Trigonal AuBiNF from first principles

AuBiNF was modelled from AuSbPF (P3m1; itself made from BeO by substitution) by replacing Sb by Bi, then replacing P by N.

How was it computed?
Structure relaxed by PBE+D3(BJ) in the program VASP.

Computing times, on virtual CPUs of a shared server
Method | k-points | One run
PBE+D3(BJ) (VASP) | 11×11×6 | 3.1 min on 1 CPU
One run is the wall time to compute the 4-atom cell from scratch, at fixed geometry with those k-points, plus any analysis of its bands, orbitals and charges, which differs between methods.

The cell's proportions changed by 36% as it relaxed. A machine-learned potential finds that this structure, once disturbed, distorts and gains at least 66 meV per atom. The density of states is a broadened average over interpolated bands, and can be 20% or more from the value at the Fermi level itself. The Fermi velocity is from interpolated bands, which at times puts it 10 to 20% too low.

What does the calculation predict?
Property | PBE+D3(BJ)
Formation energy (eV/atom) | 0.135
Volume per atom (Å³) | 18.70
Density of states at E_F (states/eV per atom) | 0.43
Mean Fermi velocity (10⁵ m/s) | 5.8

It has no band gap in PBE+D3(BJ), and the states at the Fermi level are mainly Au d and N p.

What is known of its stability?
In PBE+D3(BJ) it is unstable against its elements.

Where are the atoms?
{"space_group": "P3m1 (No. 156)", "abc_angstrom": [3.522, 3.522, 6.964], "angles": [90, 90, 120], "sites": [["F", "1c", 0.6667, 0.3333, 0.834], ["N", "1b", 0.3333, 0.6667, 0.3987], ["Bi", "1b", 0.3333, 0.6667, 0.0644], ["Au", "1c", 0.6667, 0.3333, 0.4579]]}